Ti2W2VN5 (I4mm)

This crystal was derived from Ti2Nb2VN5 (I4mm; itself made from TiN by substitution) by replacing Nb by W.

How was it computed?
The geometry is from PBEsol (VASP, 520 eV cutoff) under symmetry constraints. Values from the machine-learned potential PET-OMat-S follow a separate relaxation.

Computing times, on virtual CPUs of a shared server
Method | k-points | One run
PBEsol (VASP) | 9×9×9 | 5.1 min on 2 CPUs
LAK (VASP) | 9×9×9 | 7.5 min on 4 CPUs
PET-OMat-S | n/a | under 1 s on 1 CPU
One run is the wall time to compute the 10-atom cell from scratch, at fixed geometry with those k-points, plus any analysis of its bands, orbitals and charges, which differs between methods.

A machine-learned potential finds that this structure, once disturbed, distorts and gains at least 44 meV per atom. The density of states is a broadened average over interpolated bands, and can be 20% or more from the value at the Fermi level itself. The k-mesh alone can make changes of about 3% in the density of states, so its trend here is hardly resolved.

What does the calculation predict?
Method | Formation energy (eV/atom) | Volume per atom (Å³) | Density of states at E_F (states/eV per atom)
PBEsol | −1.048 | 9.47 | 0.48
PET-OMat-S | −0.900 | 9.78 | n/a

It has no band gap in PBEsol, and the states at the Fermi level are mainly V d, W d and Ti d.

What is known of its stability?
At 0 K, PET-OMat-S finds it unstable, with imaginary vibration at the zone centre (down to 95i cm⁻¹).

Where are the atoms?
The crystal is tetragonal (I4mm). Its primitive cell in POSCAR format:
Ti2W2VN5
1.0
0 0 2.9806
0 -2.9806 0
10.6602 1.4903 1.4903
N Ti V W
5 2 1 2
Direct
0.8959 0.1041 0.2081
0.3011 0.6989 0.3978
0.7053 0.2947 0.5895
0.0948 0.9052 0.8105
0.5035 0.4965 0.993
0.8034 0.1966 0.3932
0.6067 0.3933 0.7866
0.4019 0.5981 0.1962
0.9909 0.0091 0.0183
0.1966 0.8034 0.6068